Relaxed structures: LuScAu2O6

Biaxial strain was applied to LuScAu2O6 in the (100) plane. Positive strain is tensile. Indices refer to the conventional cell of the ordered crystal (P2/m). The atoms and the rest of the lattice relaxed, so that the only stress is the imposed one.

LuScAu2O6 (P2/m), relaxed in LDA (GPAW):
{"group": "P2/m", "cell": {"a": 6.388, "b": 3.21, "c": 6.533, "beta": 103.09}, "sites": [["Au", "1a", 0, 0, 0], ["Au", "1g", 0.5, 0, 0.5], ["Lu", "1e", 0.5, 0.5, 0], ["O", "2m", 0.1888, 0, 0.4825], ["O", "2m", 0.4542, 0, 0.1936], ["O", "2n", 0.1216, 0.5, 0.8611], ["Sc", "1f", 0, 0.5, 0.5]]}

LuScAu2O6 (P2/m), relaxed in mBEEF (VASP):
{"group": "P2/m", "cell": {"a": 6.478, "b": 3.232, "c": 6.604, "beta": 102.42}, "sites": [["Au", "1a", 0, 0, 0], ["Au", "1g", 0.5, 0, 0.5], ["Lu", "1e", 0.5, 0.5, 0], ["O", "2m", 0.1937, 0, 0.4812], ["O", "2m", 0.4612, 0, 0.1984], ["O", "2n", 0.1195, 0.5, 0.8667], ["Sc", "1f", 0, 0.5, 0.5]]}

LuScAu2O6 (P2/m), relaxed in r2SCAN+SOC (our DFT code):
{"group": "P2/m", "cell": {"a": 6.459, "b": 3.225, "c": 6.601, "beta": 102.65}, "sites": [["Au", "1a", 0, 0, 0], ["Au", "1g", 0.5, 0, 0.5], ["Lu", "1e", 0.5, 0.5, 0], ["O", "2m", 0.1913, 0, 0.4799], ["O", "2m", 0.4597, 0, 0.1973], ["O", "2n", 0.1208, 0.5, 0.8648], ["Sc", "1f", 0, 0.5, 0.5]]}

LuScAu2O6 (P2/m), relaxed in HISS (our DFT code):
{"group": "P2/m", "cell": {"a": 6.441, "b": 3.193, "c": 6.584, "beta": 103.0}, "sites": [["Au", "1a", 0, 0, 0], ["Au", "1g", 0.5, 0, 0.5], ["Lu", "1e", 0.5, 0.5, 0], ["O", "2m", 0.1935, 0, 0.4816], ["O", "2m", 0.4567, 0, 0.1992], ["O", "2n", 0.1162, 0.5, 0.8673], ["Sc", "1f", 0, 0.5, 0.5]]}

LuScAu2O6 (P2/m), relaxed in HSE06 (our DFT code):
{"group": "P2/m", "cell": {"a": 6.458, "b": 3.212, "c": 6.615, "beta": 102.44}, "sites": [["Au", "1a", 0, 0, 0], ["Au", "1g", 0.5, 0, 0.5], ["Lu", "1e", 0.5, 0.5, 0], ["O", "2m", 0.1924, 0, 0.4813], ["O", "2m", 0.4599, 0, 0.1993], ["O", "2n", 0.1174, 0.5, 0.8663], ["Sc", "1f", 0, 0.5, 0.5]]}

LuScAu2O6 (P2/m), relaxed in optB88-vdW (SIESTA):
{"group": "P2/m", "cell": {"a": 6.492, "b": 3.273, "c": 6.611, "beta": 103.17}, "sites": [["Au", "1a", 0, 0, 0], ["Au", "1g", 0.5, 0, 0.5], ["Lu", "1e", 0.5, 0.5, 0], ["O", "2m", 0.1892, 0, 0.4836], ["O", "2m", 0.4508, 0, 0.1921], ["O", "2n", 0.1233, 0.5, 0.8591], ["Sc", "1f", 0, 0.5, 0.5]]}

LuScAu2O6 (P2/m), +1.5% biaxial strain in the (100) plane, relaxed in r2SCAN (our DFT code):
{"group": "P2/m", "cell": {"a": 6.409, "b": 3.276, "c": 6.701, "beta": 102.64}, "sites": [["Au", "1a", 0, 0, 0], ["Au", "1g", 0.5, 0, 0.5], ["Lu", "1e", 0.5, 0.5, 0], ["O", "2m", 0.1882, 0, 0.4753], ["O", "2m", 0.4679, 0, 0.1993], ["O", "2n", 0.1195, 0.5, 0.8662], ["Sc", "1f", 0, 0.5, 0.5]]}

LuScAu2O6 (P2/m), +1.5% biaxial strain in the (100) plane, relaxed in PBEsol (our DFT code):
{"group": "P2/m", "cell": {"a": 6.37, "b": 3.272, "c": 6.675, "beta": 102.32}, "sites": [["Au", "1a", 0, 0, 0], ["Au", "1g", 0.5, 0, 0.5], ["Lu", "1e", 0.5, 0.5, 0], ["O", "2m", 0.188, 0, 0.4759], ["O", "2m", 0.469, 0, 0.1997], ["O", "2n", 0.1193, 0.5, 0.8657], ["Sc", "1f", 0, 0.5, 0.5]]}

LuScAu2O6 (P2/m), +1.5% biaxial strain in the (100) plane, relaxed in mBEEF (VASP):
{"group": "P2/m", "cell": {"a": 6.432, "b": 3.281, "c": 6.703, "beta": 102.14}, "sites": [["Au", "1a", 0, 0, 0], ["Au", "1g", 0.5, 0, 0.5], ["Lu", "1e", 0.5, 0.5, 0], ["O", "2m", 0.1909, 0, 0.4764], ["O", "2m", 0.4698, 0, 0.2006], ["O", "2n", 0.1194, 0.5, 0.8688], ["Sc", "1f", 0, 0.5, 0.5]]}

LuScAu2O6 (P2/m), +1.5% biaxial strain in the (100) plane, relaxed in r2SCAN+SOC (our DFT code):
{"group": "P2/m", "cell": {"a": 6.409, "b": 3.273, "c": 6.7, "beta": 102.69}, "sites": [["Au", "1a", 0, 0, 0], ["Au", "1g", 0.5, 0, 0.5], ["Lu", "1e", 0.5, 0.5, 0], ["O", "2m", 0.1883, 0, 0.475], ["O", "2m", 0.4679, 0, 0.1993], ["O", "2n", 0.1196, 0.5, 0.8665], ["Sc", "1f", 0, 0.5, 0.5]]}

LuScAu2O6 (P2/m), +1.5% biaxial strain in the (100) plane, relaxed in HISS (our DFT code):
{"group": "P2/m", "cell": {"a": 6.395, "b": 3.241, "c": 6.684, "beta": 102.99}, "sites": [["Au", "1a", 0, 0, 0], ["Au", "1g", 0.5, 0, 0.5], ["Lu", "1e", 0.5, 0.5, 0], ["O", "2m", 0.1906, 0, 0.4769], ["O", "2m", 0.4649, 0, 0.2014], ["O", "2n", 0.1153, 0.5, 0.8695], ["Sc", "1f", 0, 0.5, 0.5]]}

LuScAu2O6 (P2/m), +1.5% biaxial strain in the (100) plane, relaxed in HSE06 (our DFT code):
{"group": "P2/m", "cell": {"a": 6.414, "b": 3.261, "c": 6.713, "beta": 102.44}, "sites": [["Au", "1a", 0, 0, 0], ["Au", "1g", 0.5, 0, 0.5], ["Lu", "1e", 0.5, 0.5, 0], ["O", "2m", 0.1897, 0, 0.4776], ["O", "2m", 0.467, 0, 0.201], ["O", "2n", 0.1165, 0.5, 0.8683], ["Sc", "1f", 0, 0.5, 0.5]]}

LuScAu2O6 (P2/m), +3% biaxial strain in the (100) plane, relaxed in r2SCAN (our DFT code):
{"group": "P2/m", "cell": {"a": 6.363, "b": 3.325, "c": 6.8, "beta": 102.79}, "sites": [["Au", "1a", 0, 0, 0], ["Au", "1g", 0.5, 0, 0.5], ["Lu", "1e", 0.5, 0.5, 0], ["O", "2m", 0.1855, 0, 0.4717], ["O", "2m", 0.4737, 0, 0.2007], ["O", "2n", 0.1184, 0.5, 0.8681], ["Sc", "1f", 0, 0.5, 0.5]]}

LuScAu2O6 (P2/m), +3% biaxial strain in the (100) plane, relaxed in PBEsol (our DFT code):
{"group": "P2/m", "cell": {"a": 6.322, "b": 3.32, "c": 6.774, "beta": 102.5}, "sites": [["Au", "1a", 0, 0, 0], ["Au", "1g", 0.5, 0, 0.5], ["Lu", "1e", 0.5, 0.5, 0], ["O", "2m", 0.185, 0, 0.4719], ["O", "2m", 0.4751, 0, 0.2012], ["O", "2n", 0.1182, 0.5, 0.8677], ["Sc", "1f", 0, 0.5, 0.5]]}

LuScAu2O6 (P2/m), +3% biaxial strain in the (100) plane, relaxed in mBEEF (VASP):
{"group": "P2/m", "cell": {"a": 6.379, "b": 3.329, "c": 6.803, "beta": 102.02}, "sites": [["Au", "1a", 0, 0, 0], ["Au", "1g", 0.5, 0, 0.5], ["Lu", "1e", 0.5, 0.5, 0], ["O", "2m", 0.188, 0, 0.472], ["O", "2m", 0.4771, 0, 0.2024], ["O", "2n", 0.1194, 0.5, 0.8711], ["Sc", "1f", 0, 0.5, 0.5]]}

LuScAu2O6 (P2/m), +3% biaxial strain in the (100) plane, relaxed in r2SCAN+SOC (our DFT code):
{"group": "P2/m", "cell": {"a": 6.363, "b": 3.322, "c": 6.799, "beta": 102.86}, "sites": [["Au", "1a", 0, 0, 0], ["Au", "1g", 0.5, 0, 0.5], ["Lu", "1e", 0.5, 0.5, 0], ["O", "2m", 0.1856, 0, 0.4714], ["O", "2m", 0.4736, 0, 0.2007], ["O", "2n", 0.1185, 0.5, 0.8684], ["Sc", "1f", 0, 0.5, 0.5]]}

LuScAu2O6 (P2/m), +3% biaxial strain in the (100) plane, relaxed in HISS (our DFT code):
{"group": "P2/m", "cell": {"a": 6.353, "b": 3.288, "c": 6.783, "beta": 103.08}, "sites": [["Au", "1a", 0, 0, 0], ["Au", "1g", 0.5, 0, 0.5], ["Lu", "1e", 0.5, 0.5, 0], ["O", "2m", 0.188, 0, 0.4736], ["O", "2m", 0.4705, 0, 0.2029], ["O", "2n", 0.1147, 0.5, 0.8718], ["Sc", "1f", 0, 0.5, 0.5]]}

LuScAu2O6 (P2/m), +3% biaxial strain in the (100) plane, relaxed in HSE06 (our DFT code):
{"group": "P2/m", "cell": {"a": 6.372, "b": 3.309, "c": 6.812, "beta": 102.55}, "sites": [["Au", "1a", 0, 0, 0], ["Au", "1g", 0.5, 0, 0.5], ["Lu", "1e", 0.5, 0.5, 0], ["O", "2m", 0.1872, 0, 0.4746], ["O", "2m", 0.4723, 0, 0.2024], ["O", "2n", 0.1158, 0.5, 0.8706], ["Sc", "1f", 0, 0.5, 0.5]]}

LuScAu2O6 (P2/m), +4.5% biaxial strain in the (100) plane, relaxed in r2SCAN (our DFT code):
{"group": "P2/m", "cell": {"a": 6.32, "b": 3.373, "c": 6.899, "beta": 103.03}, "sites": [["Au", "1a", 0, 0, 0], ["Au", "1g", 0.5, 0, 0.5], ["Lu", "1e", 0.5, 0.5, 0], ["O", "2m", 0.1828, 0, 0.4687], ["O", "2m", 0.478, 0, 0.2018], ["O", "2n", 0.1176, 0.5, 0.8701], ["Sc", "1f", 0, 0.5, 0.5]]}

LuScAu2O6 (P2/m), +4.5% biaxial strain in the (100) plane, relaxed in PBEsol (our DFT code):
{"group": "P2/m", "cell": {"a": 6.276, "b": 3.369, "c": 6.872, "beta": 102.75}, "sites": [["Au", "1a", 0, 0, 0], ["Au", "1g", 0.5, 0, 0.5], ["Lu", "1e", 0.5, 0.5, 0], ["O", "2m", 0.1822, 0, 0.4687], ["O", "2m", 0.4794, 0, 0.2024], ["O", "2n", 0.1172, 0.5, 0.8697], ["Sc", "1f", 0, 0.5, 0.5]]}

LuScAu2O6 (P2/m), +4.5% biaxial strain in the (100) plane, relaxed in LDA (GPAW):
{"group": "P2/m", "cell": {"a": 6.229, "b": 3.355, "c": 6.827, "beta": 103.58}, "sites": [["Au", "1a", 0, 0, 0], ["Au", "1g", 0.5, 0, 0.5], ["Lu", "1e", 0.5, 0.5, 0], ["O", "2m", 0.1782, 0, 0.4656], ["O", "2m", 0.4784, 0, 0.1998], ["O", "2n", 0.1173, 0.5, 0.8667], ["Sc", "1f", 0, 0.5, 0.5]]}

LuScAu2O6 (P2/m), +4.5% biaxial strain in the (100) plane, relaxed in mBEEF (VASP):
{"group": "P2/m", "cell": {"a": 6.338, "b": 3.378, "c": 6.902, "beta": 102.27}, "sites": [["Au", "1a", 0, 0, 0], ["Au", "1g", 0.5, 0, 0.5], ["Lu", "1e", 0.5, 0.5, 0], ["O", "2m", 0.1857, 0, 0.47], ["O", "2m", 0.4801, 0, 0.2032], ["O", "2n", 0.1192, 0.5, 0.8735], ["Sc", "1f", 0, 0.5, 0.5]]}

LuScAu2O6 (P2/m), +4.5% biaxial strain in the (100) plane, relaxed in r2SCAN+SOC (our DFT code):
{"group": "P2/m", "cell": {"a": 6.319, "b": 3.37, "c": 6.898, "beta": 103.1}, "sites": [["Au", "1a", 0, 0, 0], ["Au", "1g", 0.5, 0, 0.5], ["Lu", "1e", 0.5, 0.5, 0], ["O", "2m", 0.183, 0, 0.4685], ["O", "2m", 0.4778, 0, 0.2017], ["O", "2n", 0.1176, 0.5, 0.8704], ["Sc", "1f", 0, 0.5, 0.5]]}

LuScAu2O6 (P2/m), +4.5% biaxial strain in the (100) plane, relaxed in HISS (our DFT code):
{"group": "P2/m", "cell": {"a": 6.314, "b": 3.336, "c": 6.881, "beta": 103.24}, "sites": [["Au", "1a", 0, 0, 0], ["Au", "1g", 0.5, 0, 0.5], ["Lu", "1e", 0.5, 0.5, 0], ["O", "2m", 0.1856, 0, 0.4711], ["O", "2m", 0.4746, 0, 0.2042], ["O", "2n", 0.1142, 0.5, 0.8743], ["Sc", "1f", 0, 0.5, 0.5]]}

LuScAu2O6 (P2/m), +4.5% biaxial strain in the (100) plane, relaxed in HSE06 (our DFT code):
{"group": "P2/m", "cell": {"a": 6.333, "b": 3.357, "c": 6.911, "beta": 102.74}, "sites": [["Au", "1a", 0, 0, 0], ["Au", "1g", 0.5, 0, 0.5], ["Lu", "1e", 0.5, 0.5, 0], ["O", "2m", 0.1849, 0, 0.4723], ["O", "2m", 0.4762, 0, 0.2034], ["O", "2n", 0.1153, 0.5, 0.873], ["Sc", "1f", 0, 0.5, 0.5]]}

LuScAu2O6 (P2/m), +4.5% biaxial strain in the (100) plane, relaxed in optB88-vdW (SIESTA):
{"group": "P2/m", "cell": {"a": 6.338, "b": 3.421, "c": 6.909, "beta": 103.68}, "sites": [["Au", "1a", 0, 0, 0], ["Au", "1g", 0.5, 0, 0.5], ["Lu", "1e", 0.5, 0.5, 0], ["O", "2m", 0.1793, 0, 0.4675], ["O", "2m", 0.473, 0, 0.1975], ["O", "2n", 0.1191, 0.5, 0.8627], ["Sc", "1f", 0, 0.5, 0.5]]}

LuScAu2O6 (P2/m), +4.5% biaxial strain in the (100) plane, other dimensions held, relaxed in r2SCAN (our DFT code):
{"group": "P2/m", "cell": {"a": 6.472, "b": 3.373, "c": 6.9, "beta": 103.14}, "sites": [["Au", "1a", 0, 0, 0], ["Au", "1g", 0.5, 0, 0.5], ["Lu", "1e", 0.5, 0.5, 0], ["O", "2m", 0.1865, 0, 0.4749], ["O", "2m", 0.4753, 0, 0.2008], ["O", "2n", 0.1188, 0.5, 0.8726], ["Sc", "1f", 0, 0.5, 0.5]]}

LuScAu2O6 (P2/m), +4.5% biaxial strain in the (100) plane, other dimensions held, relaxed in PBEsol (our DFT code):
{"group": "P2/m", "cell": {"a": 6.434, "b": 3.369, "c": 6.872, "beta": 102.81}, "sites": [["Au", "1a", 0, 0, 0], ["Au", "1g", 0.5, 0, 0.5], ["Lu", "1e", 0.5, 0.5, 0], ["O", "2m", 0.1863, 0, 0.4756], ["O", "2m", 0.4764, 0, 0.2014], ["O", "2n", 0.1187, 0.5, 0.8725], ["Sc", "1f", 0, 0.5, 0.5]]}

LuScAu2O6 (P2/m), +4.5% biaxial strain in the (100) plane, other dimensions held, relaxed in mBEEF (VASP):
{"group": "P2/m", "cell": {"a": 6.492, "b": 3.378, "c": 6.901, "beta": 102.99}, "sites": [["Au", "1a", 0, 0, 0], ["Au", "1g", 0.5, 0, 0.5], ["Lu", "1e", 0.5, 0.5, 0], ["O", "2m", 0.1888, 0, 0.4752], ["O", "2m", 0.4774, 0, 0.202], ["O", "2n", 0.1192, 0.5, 0.8755], ["Sc", "1f", 0, 0.5, 0.5]]}

LuScAu2O6 (P2/m), +4.5% biaxial strain in the (100) plane, other dimensions held, relaxed in r2SCAN+SOC (our DFT code):
{"group": "P2/m", "cell": {"a": 6.472, "b": 3.37, "c": 6.898, "beta": 103.18}, "sites": [["Au", "1a", 0, 0, 0], ["Au", "1g", 0.5, 0, 0.5], ["Lu", "1e", 0.5, 0.5, 0], ["O", "2m", 0.1866, 0, 0.4747], ["O", "2m", 0.4751, 0, 0.2008], ["O", "2n", 0.1188, 0.5, 0.8729], ["Sc", "1f", 0, 0.5, 0.5]]}

LuScAu2O6 (P2/m), +4.5% biaxial strain in the (100) plane, other dimensions held, relaxed in HISS (our DFT code):
{"group": "P2/m", "cell": {"a": 6.455, "b": 3.336, "c": 6.882, "beta": 103.53}, "sites": [["Au", "1a", 0, 0, 0], ["Au", "1g", 0.5, 0, 0.5], ["Lu", "1e", 0.5, 0.5, 0], ["O", "2m", 0.1888, 0, 0.4757], ["O", "2m", 0.4726, 0, 0.2034], ["O", "2n", 0.1149, 0.5, 0.8764], ["Sc", "1f", 0, 0.5, 0.5]]}

LuScAu2O6 (P2/m), +4.5% biaxial strain in the (100) plane, other dimensions held, relaxed in HSE06 (our DFT code):
{"group": "P2/m", "cell": {"a": 6.472, "b": 3.357, "c": 6.911, "beta": 102.96}, "sites": [["Au", "1a", 0, 0, 0], ["Au", "1g", 0.5, 0, 0.5], ["Lu", "1e", 0.5, 0.5, 0], ["O", "2m", 0.1879, 0, 0.4768], ["O", "2m", 0.4743, 0, 0.2027], ["O", "2n", 0.1161, 0.5, 0.8751], ["Sc", "1f", 0, 0.5, 0.5]]}
